Relaxed structures: Pb4S2SeTe

Hydrostatic pressure was applied to Pb4S2SeTe. The atoms and the lattice relaxed at each pressure.

Pb4S2SeTe (Pmm2), at 1 GPa, relaxed in rev-vdW-DF2 (VASP):
{"group": "Pmm2", "cell": {"a": 4.241, "b": 4.472, "c": 11.862}, "sites": [["Pb", "1a", 0, 0, 0.8559], ["Pb", "1b", 0, 0.5, 0.1394], ["Pb", "1c", 0.5, 0, 0.3762], ["Pb", "1d", 0.5, 0.5, 0.6177], ["S", "1a", 0, 0, 0.6271], ["S", "1b", 0, 0.5, 0.3694], ["Se", "1c", 0.5, 0, 0.1394], ["Te", "1d", 0.5, 0.5, 0.875]]}

Pb4S2SeTe (Pmm2), at 2 GPa, relaxed in rev-vdW-DF2 (VASP):
{"group": "Pmm2", "cell": {"a": 4.207, "b": 4.459, "c": 11.715}, "sites": [["Pb", "1a", 0, 0, 0.858], ["Pb", "1b", 0, 0.5, 0.1379], ["Pb", "1c", 0.5, 0, 0.3772], ["Pb", "1d", 0.5, 0.5, 0.616], ["S", "1a", 0, 0, 0.6267], ["S", "1b", 0, 0.5, 0.3705], ["Se", "1c", 0.5, 0, 0.138], ["Te", "1d", 0.5, 0.5, 0.8757]]}

Pb4S2SeTe (Pmm2), at 4 GPa, relaxed in rev-vdW-DF2 (VASP):
{"group": "Pmm2", "cell": {"a": 4.148, "b": 4.435, "c": 11.496}, "sites": [["Pb", "1a", 0, 0, 0.861], ["Pb", "1b", 0, 0.5, 0.1358], ["Pb", "1c", 0.5, 0, 0.3787], ["Pb", "1d", 0.5, 0.5, 0.6137], ["S", "1a", 0, 0, 0.6262], ["S", "1b", 0, 0.5, 0.3723], ["Se", "1c", 0.5, 0, 0.1359], ["Te", "1d", 0.5, 0.5, 0.8765]]}
